Computed properties of Pd3Ir3GeSi2 (P-6)

This crystal was built from Pd3Ni3GeSi2 (P-6; itself made from PdNiSi by substitution) by replacing Ni by Ir.

PBEsol: plane-wave DFT (VASP), gave the structure
MACE-MPA-0: machine-learned potential, relaxed for itself

Computing times, on virtual CPUs of a shared server
Method | k-points | One run
PBEsol (VASP) | 6×6×9 | 2.4 min on 1 CPU
r2SCAN+rVV10 (VASP) | 6×6×9 | 6.1 min on 4 CPUs
MACE-MPA-0 | n/a | under 1 s on 1 CPU
One run is the wall time to compute the 9-atom cell from scratch, at fixed geometry with those k-points, plus any analysis of its bands, orbitals and charges, which differs between methods.

The density of states is a broadened average over interpolated bands, and can be 20% or more from the value at the Fermi level itself.

Hexagonal, P-6 (No. 174), with a = 6.343 Å, c = 3.680 Å
Si 1c (1/3, 2/3, 0), 1f (2/3, 1/3, 1/2)
Ir 3j (0.4100, 0.0730, 0)
Ge 1a (0, 0, 0)
Pd 3k (0.2742, 0.3487, 1/2)

At 0 K, MACE-MPA-0 finds no imaginary vibration in a supercell of 72 atoms.

Property | Method and value
Formation energy (eV/atom) | PBEsol gives −0.486, MACE-MPA-0 gives −0.494
Volume per atom (Å³) | PBEsol gives 14.25, MACE-MPA-0 gives 14.50
Bulk modulus (GPa) | MACE-MPA-0 gives 216
Density of states at E_F (states/eV per atom) | PBEsol gives 0.67

It has no band gap in PBEsol, and the states at the Fermi level are mainly Ir d and Pd d.